Relaxed structures: In3Al3SbP2As3

In In3Al3SbP2As3, one Al atom in 9 was replaced by Zn, Ga or Sn. All runs used one cell of 36 atoms, in which the atoms and the lattice relaxed.

Zn substituting for Al in In3Al3SbP2As3 (P31m), 1 in 9, relaxed in PBEsol:
36
Lattice="-6.187 -3.5948 6.8443 -6.1839 3.5703 -6.8546 -0.0197 -7.1555 -6.8443" pbc="T T T"
As -8.192 -4.755 -11.261
As -4.158 -4.841 -11.246
As -6.26 -1.164 -11.241
Sb -10.319 -5.987 -7.626
P -6.2 -5.972 -7.583
P -2.079 -5.964 -7.596
P -8.247 -2.406 -7.606
Sb -4.173 -2.369 -7.591
P -6.178 1.178 -7.606
Al -4.136 -4.947 -6.862
Al -8.101 -4.67 -6.865
Zn -6.405 -1.08 -6.898
As -6.258 -1.165 -4.457
As -6.262 -8.329 -4.394
As -4.133 -4.839 -4.401
As -8.212 -4.741 -4.402
As -10.303 -1.289 -4.416
As -2.014 -1.168 -4.401
In -10.319 -5.987 -3.517
In -4.154 -2.38 -3.546
In -6.201 -5.971 -3.311
In -2.077 -5.98 -3.281
In -8.22 -2.387 -3.293
In -6.18 1.146 -3.293
P -6.2 -5.98 -0.751
Sb -4.114 -2.403 -0.762
P -8.253 -2.406 -0.739
Al -6.369 -8.268 -0.003
Al -4.116 -4.997 -0.024
Al -8.109 -4.706 -0.018
Al -10.331 -1.411 -0.021
Al -6.351 -1.111 -0.007
Al -1.868 -1.104 -0.024
In -4.111 -2.404 3.279
In -8.254 -2.406 3.533
In -6.185 -5.973 3.564

Ga substituting for Al in In3Al3SbP2As3 (P31m), 1 in 9, relaxed in PBEsol:
36
Lattice="-6.2155 -3.5896 6.8236 -6.2172 3.5895 -6.8252 -0.0009 -7.1775 -6.8236" pbc="T T T"
As -8.233 -4.752 -11.199
As -4.145 -4.848 -11.197
As -6.279 -1.16 -11.2
Sb -10.365 -5.979 -7.596
P -6.22 -5.981 -7.567
P -2.075 -5.98 -7.566
P -8.284 -2.391 -7.565
Sb -4.15 -2.389 -7.595
P -6.216 1.191 -7.565
Al -4.15 -4.981 -6.826
Al -8.121 -4.685 -6.828
Ga -6.376 -1.104 -6.821
As -6.274 -8.341 -4.374
As -4.144 -4.855 -4.371
As -8.234 -4.754 -4.373
As -10.361 -1.261 -4.375
As -6.268 -1.167 -4.365
As -2.011 -1.162 -4.371
In -10.367 -5.978 -3.565
In -4.137 -2.397 -3.564
In -6.219 -5.982 -3.304
In -2.071 -5.983 -3.3
In -8.29 -2.393 -3.307
In -6.217 1.198 -3.307
Sb -4.145 -2.392 -0.771
P -6.218 -5.98 -0.742
P -8.29 -2.39 -0.744
Al -6.388 -8.275 -0.006
Al -4.142 -4.98 -0.005
Al -8.121 -4.683 -0.002
Al -10.362 -1.392 -0.004
Al -6.386 -1.098 -0.005
Al -1.902 -1.101 -0.005
In -4.144 -2.393 3.26
In -6.213 -5.983 3.523
In -8.289 -2.391 3.519

Sn substituting for Al in In3Al3SbP2As3 (P31m), 1 in 9, relaxed in PBEsol:
36
Lattice="-6.2653 -3.6646 6.8275 -6.2444 3.6052 -6.8398 -0.041 -7.2582 -6.8275" pbc="T T T"
As -8.324 -4.866 -11.23
As -4.204 -4.912 -11.203
As -6.366 -1.179 -11.156
Sb -10.482 -6.085 -7.608
P -6.285 -6.097 -7.575
P -2.124 -6.034 -7.558
P -8.5 -2.615 -7.63
Sb -4.06 -2.511 -7.64
P -6.189 1.387 -7.63
Sn -6.457 -1.126 -6.899
Al -4.216 -5.083 -6.818
Al -8.224 -4.849 -6.834
As -6.36 -8.465 -4.384
As -4.235 -4.928 -4.367
As -8.317 -4.849 -4.375
As -10.417 -1.304 -4.402
As -2.054 -1.15 -4.367
As -6.299 -1.218 -4.251
In -10.467 -6.093 -3.615
In -4.134 -2.468 -3.549
In -2.155 -6.101 -3.35
In -6.304 -6.097 -3.303
In -8.373 -2.477 -3.317
In -6.245 1.208 -3.317
Sb -4.132 -2.469 -0.753
P -6.305 -6.09 -0.731
P -8.331 -2.455 -0.748
Al -6.483 -8.394 0.039
Al -4.228 -5.09 -0.014
Al -8.176 -4.754 0.009
Al -10.382 -1.4 -0.006
Al -6.402 -1.158 -0.027
Al -1.91 -1.076 -0.014
In -4.183 -2.44 3.257
In -6.264 -6.03 3.477
In -8.341 -2.438 3.525
